Tetragonal LiBe2SiGe from first principles

This crystal was built from LiBe2PbGe (P4/nmm; itself made from CaBe2Ge2 by substitution) by replacing Pb by Si.

How was it computed?
Structure relaxed by PBE in the program VASP. Relaxed separately: the machine-learned potential PET-OMAD-S.

Computing times, on virtual CPUs of a shared server
Method | k-points | One run
PBE (VASP) | 8×8×3 | 2.6 min on 1 CPU
PET-OMAD-S | n/a | under 1 s on 1 CPU
One run is the wall time to compute the 10-atom cell from scratch, at fixed geometry with those k-points, plus any analysis of its bands, orbitals and charges, which differs between methods.

The density of states is a broadened average over interpolated bands, and can be 20% or more from the value at the Fermi level itself. In a related crystal, the density of states at E_F still moved on a denser k-mesh.

Where are the atoms?
The crystal is tetragonal (P4/nmm). Its primitive cell in JSON:
{"lattice_angstrom": [[3.7473, 0.0, 0.0], [0.0, 3.7473, 0.0], [0.0, 0.0, 10.1035]], "species": ["Li", "Li", "Be", "Be", "Be", "Be", "Ge", "Ge", "Si", "Si"], "fractional": [[0.5, 0.0, 0.72], [0.0, 0.5, 0.28], [0.0, 0.5, 0.8532], [0.5, 0.0, 0.1468], [0.5, 0.5, 0.5], [0.0, 0.0, 0.5], [0.5, 0.5, 0.0], [0.0, 0.0, 0.0], [0.5, 0.0, 0.3638], [0.0, 0.5, 0.6362]]}

What does the calculation predict?
Property | PBE | PET-OMAD-S
Formation energy (eV/atom) | 0.034 | 0.010
Volume per atom (Å³) | 14.19 | 13.89
Bulk modulus (GPa) | n/a | 74
Density of states at E_F (states/eV per atom) | 0.21 | n/a

It has no band gap in PBE.

What is known of its stability?
At 0 K, PET-OMAD-S finds no imaginary vibration in a supercell of 40 atoms. In PBE it is unstable against its elements.